Orthorhombic RhInSn from first principles

This crystal was derived from RhSn2 (I4/mcm) by replacing 50% of the Sn by In in an ordered pattern.

PBEsol: plane-wave DFT (our DFT code), gave the structure
HSE06: hybrid DFT (our DFT code), relaxed for itself
MACE-MPA-0: machine-learned potential, relaxed for itself
r2SCAN: meta-GGA DFT (our DFT code), relaxed for itself

Computing times, on virtual CPUs of a shared AMD EPYC server
Method | k-points | One run
PBEsol (our DFT code) | 8×8×8 | 64 s on 1 CPU
r2SCAN (our DFT code) | 8×8×8 | 59 s on 1 CPU
HSE06 (our DFT code) | 7×7×7 | 67 s on 6 CPUs
MACE-MPA-0 | n/a | under 1 s on 1 CPU
PBEsol+DMFT (w2dynamics) | 8×8×8 | not given
One run is the wall time to compute the 6-atom cell from scratch, at fixed geometry with those k-points, plus any analysis of its bands, orbitals and charges, which differs between methods. DMFT's k-points and times are for primitive cells, which can have fewer atoms, and one run covers its bands and all the iterations of its loop.

PBEsol: This metal's shear constants change too much with the k-mesh or smearing to give. HSE06 tends to make a metal's bands too wide and its moments too large, so a GGA is often nearer to measurement. The density of states is a broadened average over interpolated bands, and can be 20% or more from the value at the Fermi level itself.

The crystal is orthorhombic (Ima2). Its primitive cell in POSCAR format:
RhInSn
1.0
-3.205 3.2077 2.8245
3.205 -3.2077 2.8245
3.205 3.2077 -2.8245
Rh Sn In
2 2 2
Direct
0.2485 0.25 0.9985
0.7485 0.75 0.9985
0.668 0.17 0.838
0.168 0.33 0.498
0.3335 0.8348 0.1683
0.8335 0.6652 0.4987

Property | Method and value
Formation energy (eV/atom) | PBEsol gives −0.405, HSE06 gives −0.507, MACE-MPA-0 gives −0.376, r2SCAN gives −0.384
Volume per atom (Å³) | PBEsol gives 19.36, HSE06 gives 19.62, MACE-MPA-0 gives 20.07, r2SCAN gives 19.76
Bulk modulus (GPa) | PBEsol gives 117, MACE-MPA-0 gives 90, r2SCAN gives 112
Density of states within 0.4 eV of E_F (states/eV per atom) | PBEsol gives 0.48, HSE06 gives 0.38, r2SCAN gives 0.46

It has no band gap in PBEsol. It has none in HSE06 either. Local-orbital optB88-vdW in the program CP2K disagrees on the formation energy, giving −0.181 eV/atom. Dynamical mean-field theory (PBEsol+DMFT in w2dynamics; U = 4.5 eV and J = 0.67 eV on Rh d) describes the paramagnet at 600 K. Such results depend on U and J. The paramagnet is a Fermi liquid. It has a mass enhancement of 1.0 and no large unscreened d moment.

At 0 K, PBEsol finds no imaginary vibration at the zone centre.